Relaxed structures: SnGeSe4

Sheets with different numbers of layers were taken from layered SnGeSe4, stacked as in the bulk. Each sheet stands free in vacuum, and its atoms and in-plane lattice relaxed.

SnGeSe4 (C2/c), relaxed in rVV10 (our DFT code) (doubtful: it relaxed to a cell whose proportions differ from the given one's by over 8%):
{"group": "C2/c", "cell": {"a": 12.046, "b": 7.654, "c": 6.606, "beta": 90.51}, "sites": [["Ge", "4e", 0, 0.3776, 0.75], ["Se", "8f", 0.1288, 0.3853, 0.0745], ["Se", "8f", 0.132, 0.1362, 0.5954], ["Sn", "4e", 0, 0.1274, 0.25]]}

SnGeSe4 (C2/c), relaxed in r2SCAN+D3(BJ) (our DFT code):
{"group": "C2/c", "cell": {"a": 12.353, "b": 7.441, "c": 6.418, "beta": 90.18}, "sites": [["Ge", "4e", 0, 0.3779, 0.75], ["Se", "8f", 0.1221, 0.3859, 0.0739], ["Se", "8f", 0.1256, 0.1366, 0.5946], ["Sn", "4e", 0, 0.1274, 0.25]]}

A sheet of SnGeSe4 (C2/c), 1 layer, relaxed in HSE06+D3 (VASP):
12
Lattice="6.389 0.0004 0 -0.0005 7.4088 0 0 0 16.1785" pbc="T T F"
Se 0.599 1.016 6.546
Se 3.793 6.393 6.546
Se 3.664 2.862 6.592
Se 0.47 4.547 6.592
Sn 4.792 0.943 8.089
Ge 1.597 2.803 8.089
Ge 4.791 4.606 8.089
Sn 1.597 6.466 8.089
Se 2.595 1.016 9.633
Se 5.919 2.862 9.587
Se 2.724 4.548 9.587
Se 5.789 6.393 9.633

A sheet of SnGeSe4 (C2/c), 1 layer, relaxed in rVV10 (our DFT code):
12
Lattice="6.5469 0.0004 0 -0.0005 7.5953 0 0 0 16.1785" pbc="T T F"
Se 0.608 1.037 6.493
Se 3.756 2.929 6.537
Se 0.482 4.666 6.537
Se 3.881 6.559 6.493
Sn 4.91 0.967 8.089
Ge 1.637 2.874 8.089
Ge 4.91 4.722 8.089
Sn 1.636 6.629 8.089
Se 6.064 2.93 9.641
Se 2.791 4.666 9.641
Se 2.665 1.037 9.685
Se 5.938 6.559 9.685

A sheet of SnGeSe4 (C2/c), 1 layer, relaxed in r2SCAN+D3(BJ) (our DFT code):
12
Lattice="6.4079 0.0004 0 -0.0005 7.4391 0 0 0 16.1785" pbc="T T F"
Se 0.598 1.017 6.535
Se 3.802 6.423 6.535
Se 3.675 2.871 6.581
Se 0.47 4.568 6.581
Sn 4.806 0.947 8.089
Ge 1.602 2.814 8.089
Ge 4.806 4.625 8.089
Sn 1.602 6.493 8.089
Se 2.606 1.017 9.644
Se 5.937 2.871 9.597
Se 2.733 4.568 9.597
Se 5.809 6.423 9.644

A sheet of SnGeSe4 (C2/c), 2 layers, relaxed in HSE06+D3 (VASP):
24
Lattice="6.3905 0.0005 0 -0.0004 7.4096 0 0 0 22.1304" pbc="T T F"
Se 0.603 1.023 6.361
Se 3.67 2.869 6.409
Se 0.474 4.555 6.409
Se 3.798 6.401 6.361
Sn 4.798 0.951 7.906
Ge 1.602 2.81 7.903
Ge 4.797 4.615 7.904
Sn 1.602 6.474 7.906
Se 2.599 1.024 9.445
Se 5.928 2.87 9.402
Se 2.733 4.555 9.402
Se 5.794 6.401 9.446
Se 0.51 0.849 12.729
Se 3.839 2.694 12.685
Se 0.644 4.727 12.685
Se 3.705 6.573 12.728
Ge 4.836 0.908 14.227
Sn 1.64 2.768 14.224
Sn 4.835 4.654 14.224
Ge 1.641 6.513 14.227
Se 2.768 0.849 15.722
Se 5.963 6.573 15.722
Se 5.835 2.695 15.769
Se 2.64 4.727 15.769

A sheet of SnGeSe4 (C2/c), 2 layers, relaxed in rVV10 (our DFT code):
24
Lattice="6.5826 0.0004 0 -0.0005 7.6395 0 0 0 22.1304" pbc="T T F"
Se 0.609 1.052 6.485
Se 3.773 2.956 6.536
Se 0.481 4.698 6.536
Se 3.9 6.602 6.485
Sn 4.939 0.979 8.074
Ge 1.642 2.895 8.081
Ge 4.933 4.759 8.081
Sn 1.647 6.675 8.074
Se 6.104 2.947 9.637
Se 2.813 4.707 9.637
Se 2.68 1.044 9.667
Se 5.97 6.609 9.667
Se 0.527 0.886 12.494
Se 3.952 2.789 12.464
Se 0.66 4.864 12.464
Se 3.818 6.766 12.494
Ge 4.99 0.939 14.05
Ge 1.698 6.714 14.05
Sn 1.693 2.854 14.056
Sn 4.984 4.798 14.056
Se 2.859 0.877 15.594
Se 6.022 2.782 15.646
Se 2.73 4.871 15.646
Se 6.149 6.775 15.594

A sheet of SnGeSe4 (C2/c), 2 layers, relaxed in r2SCAN+D3(BJ) (our DFT code):
24
Lattice="6.4134 0.0004 0 -0.0006 7.4438 0 0 0 22.1304" pbc="T T F"
Se 0.601 1.024 6.425
Se 3.808 6.433 6.425
Se 3.682 2.88 6.474
Se 0.475 4.578 6.474
Sn 4.815 0.955 7.98
Ge 1.606 2.821 7.979
Ge 4.813 4.637 7.979
Sn 1.608 6.503 7.98
Se 2.611 1.024 9.53
Se 5.951 2.879 9.489
Se 2.744 4.579 9.489
Se 5.817 6.434 9.53
Se 0.51 0.856 12.641
Se 3.85 2.712 12.6
Se 0.643 4.745 12.6
Se 3.716 6.6 12.641
Ge 4.855 0.914 14.151
Sn 1.646 2.781 14.15
Sn 4.853 4.676 14.15
Ge 1.647 6.543 14.151
Se 2.779 0.855 15.656
Se 5.86 2.711 15.705
Se 2.653 4.746 15.705
Se 5.985 6.602 15.656
